Relaxed structures: Mg2Sc2Cu

One point defect at a time was put into Mg2Sc2Cu: Mg vacancy; Mg interstitial. The perfect cell has 25 atoms. Its lattice was held, and the atoms relaxed.

Mg2Sc2Cu (I4/mmm), relaxed in r2SCAN+rVV10:
{"group": "I4/mmm", "cell": {"a": 3.267, "c": 19.209}, "sites": [["Cu", "2a", 0, 0, 0], ["Mg", "4e", 0, 0, 0.1971], ["Sc", "4e", 0, 0, 0.4196]]}

A neutral Mg vacancy in Mg2Sc2Cu (I4/mmm), 25-atom cell, relaxed in r2SCAN:
{"group": "I4", "cell": {"a": 7.33, "c": 19.24}, "sites": [["Cu", "2a", 0, 0, 0.5972], ["Cu", "8c", 0.1001, 0.6891, 0.0987], ["Mg", "2a", 0, 0, 0.7968], ["Mg", "8c", 0.0902, 0.7018, 0.9024], ["Mg", "8c", 0.0969, 0.7112, 0.3002], ["Sc", "2a", 0, 0, 0.0189], ["Sc", "2a", 0, 0, 0.1763], ["Sc", "8c", 0.1024, 0.7022, 0.519], ["Sc", "8c", 0.104, 0.7004, 0.6815]]}

A neutral Mg vacancy in Mg2Sc2Cu (I4/mmm), 25-atom cell, relaxed in PBEsol:
{"group": "I4", "cell": {"a": 7.243, "c": 19.298}, "sites": [["Cu", "2a", 0, 0, 0.598], ["Cu", "8c", 0.1002, 0.6904, 0.0989], ["Mg", "2a", 0, 0, 0.7959], ["Mg", "8c", 0.0925, 0.701, 0.9037], ["Mg", "8c", 0.0972, 0.7094, 0.2986], ["Sc", "2a", 0, 0, 0.0191], ["Sc", "2a", 0, 0, 0.176], ["Sc", "8c", 0.102, 0.7015, 0.5196], ["Sc", "8c", 0.1037, 0.7004, 0.681]]}

A neutral Mg vacancy in Mg2Sc2Cu (I4/mmm), 25-atom cell, relaxed in r2SCAN+rVV10:
{"group": "I4", "cell": {"a": 7.306, "c": 19.209}, "sites": [["Cu", "2a", 0, 0, 0.5973], ["Cu", "8c", 0.1001, 0.6887, 0.0987], ["Mg", "2a", 0, 0, 0.7968], ["Mg", "8c", 0.0905, 0.7018, 0.9025], ["Mg", "8c", 0.0967, 0.7113, 0.3002], ["Sc", "2a", 0, 0, 0.0191], ["Sc", "2a", 0, 0, 0.1762], ["Sc", "8c", 0.1024, 0.7024, 0.5189], ["Sc", "8c", 0.1042, 0.7004, 0.6815]]}

A neutral Mg interstitial in Mg2Sc2Cu (I4/mmm), 25-atom cell, relaxed in r2SCAN:
26
Lattice="-6.556 3.278 0 3.278 6.556 0 -1.639 4.917 -9.62" pbc="T T T"
Cu -1.828 8.072 -9.438
Mg -4.917 8.183 -9.418
Cu -8.002 8.318 -9.418
Cu -4.795 11.278 -9.433
Cu -1.764 11.659 -9.426
Sc 0.001 9.844 -7.965
Sc -3.247 6.385 -7.851
Sc -0.028 6.736 -7.884
Sc -3.106 9.862 -7.872
Sc -3.456 13.08 -7.863
Mg -4.913 8.201 -5.756
Mg -5.095 5.121 -5.741
Mg -1.411 5.094 -5.742
Mg -1.816 8.058 -5.74
Mg -4.78 11.274 -5.742
Mg 0.012 9.884 -4.774
Mg -0.139 3.297 -3.665
Mg -3.302 6.437 -3.682
Mg 0.026 6.703 -3.65
Mg -3.151 9.804 -3.667
Cu -3.275 3.228 -2.445
Sc -4.952 5.026 -1.459
Sc -1.528 4.956 -1.452
Sc -1.581 1.499 -1.426
Sc 1.628 4.902 -1.357
Sc -1.778 8.141 -1.433

A neutral Mg interstitial in Mg2Sc2Cu (I4/mmm), 25-atom cell, relaxed in r2SCAN+rVV10:
26
Lattice="-6.5345 3.2672 0 3.2672 6.5345 0 -1.6336 4.9009 -9.6046" pbc="T T T"
Cu -1.821 8.043 -9.425
Mg -4.901 8.153 -9.406
Cu -7.975 8.293 -9.402
Cu -4.778 11.24 -9.419
Cu -1.762 11.618 -9.412
Sc 0.001 9.814 -7.961
Sc -0.026 6.715 -7.873
Sc -3.097 9.827 -7.857
Sc -3.238 6.365 -7.832
Sc -3.447 13.038 -7.848
Mg -5.084 5.108 -5.731
Mg -1.397 5.083 -5.733
Mg -1.805 8.037 -5.731
Mg -4.894 8.175 -5.736
Mg -4.77 11.236 -5.732
Mg 0.016 9.866 -4.772
Mg -0.147 3.282 -3.655
Mg -3.29 6.415 -3.677
Mg -3.136 9.772 -3.66
Mg 0.023 6.691 -3.637
Cu -3.263 3.202 -2.449
Sc -1.524 4.937 -1.452
Sc -4.932 5.008 -1.461
Sc -1.573 1.487 -1.419
Sc 1.621 4.882 -1.361
Sc -1.779 8.113 -1.427
